Computed properties of TaW2MoSe8 (P-6m2)

TaW2MoSe8 was modelled from NbW2MoSe8 (P-6m2; itself made from WSe2 by substitution) by replacing Nb by Ta.

How was it computed?
PBE+D3(BJ): plane-wave DFT (VASP), gave the structure

Computing times, on virtual CPUs of a shared server
Method | k-points | One run
PBE+D3(BJ) (VASP) | 12×12×1 | 3.5 min on 2 CPUs
SCAN (VASP) | 12×12×1 | 10 min on 8 CPUs
One run is the wall time to compute the 12-atom cell from scratch, at fixed geometry with those k-points, plus any analysis of its bands, orbitals and charges, which differs between methods.

The density of states is a broadened average over interpolated bands, and can be 20% or more from the value at the Fermi level itself.

Where are the atoms?
Hexagonal, P-6m2 (No. 187), with a = 3.317 Å, c = 25.430 Å
Se 2g (0, 0, 0.3164), 2i (2/3, 1/3, 0.0676), 2g (0, 0, 0.1849), 2i (2/3, 1/3, 0.4347)
Ta 1a (0, 0, 0)
Mo 1b (0, 0, 1/2)
W 2i (2/3, 1/3, 0.2507)

What does the calculation predict?
Method | Formation energy (eV/atom) | Volume per atom (Å³) | Density of states within 0.4 eV of E_F (states/eV per atom)
PBE+D3(BJ) | −0.638 | 20.20 | 0.20

It has no band gap in PBE+D3(BJ), and the states at the Fermi level are mainly Ta d and Se p.